Crystal record: CaCo2PAs (I4mm)

This crystal was built from CaFe2PAs (I4mm; itself made from CaFe2As2 by substitution) by replacing Fe by Co.

Structure relaxed by PBEsol in the program VASP. Relaxed separately: the machine-learned potential MACE-MPA-0.

Computing times, on virtual CPUs of a shared server
Method | k-points | One run
PBEsol (VASP) | 11×11×11 | 3.7 min on 1 CPU
TPSS (VASP) | 11×11×11 | 15 min on 2 CPUs
MACE-MPA-0 | n/a | under 1 s on 1 CPU
One run is the wall time to compute the 5-atom cell from scratch, at fixed geometry with those k-points, plus any analysis of its bands, orbitals and charges, which differs between methods.

The density of states is a broadened average over interpolated bands, and can be 20% or more from the value at the Fermi level itself. The formation energy's elemental references include orthorhombic P. Bulk CaCo2PAs was computed with parallel spins. At its relaxed geometry under PBEsol, the lower of two antiparallel starts ends within 15 meV per magnetic atom, so the true order is left open.

data_CaCo2PAs
_symmetry_space_group_name_H-M 'I4mm'
_symmetry_Int_Tables_number 107
_cell_length_a 3.868
_cell_length_b 3.868
_cell_length_c 9.828
_cell_angle_alpha 90
_cell_angle_beta 90
_cell_angle_gamma 90
loop_
_atom_site_label
_atom_site_fract_x
_atom_site_fract_y
_atom_site_fract_z
P1 0 0 0.8621
Ca1 0 0 0.4972
Co1 0 0.5 0.2566
As1 0 0 0.1275

At 0 K, MACE-MPA-0 finds no imaginary vibration in a supercell of 40 atoms.

Formation energy (eV/atom): PBEsol gives −0.798, MACE-MPA-0 gives −0.742
Spin moment per atom (μB): PBEsol gives 0.22
Volume per atom (Å³): PBEsol gives 14.70, MACE-MPA-0 gives 16.03
Bulk modulus (GPa): MACE-MPA-0 gives 60
Density of states at E_F (states/eV per atom): PBEsol gives 0.57

It has no band gap in PBEsol, and the states at the Fermi level are mainly Co d.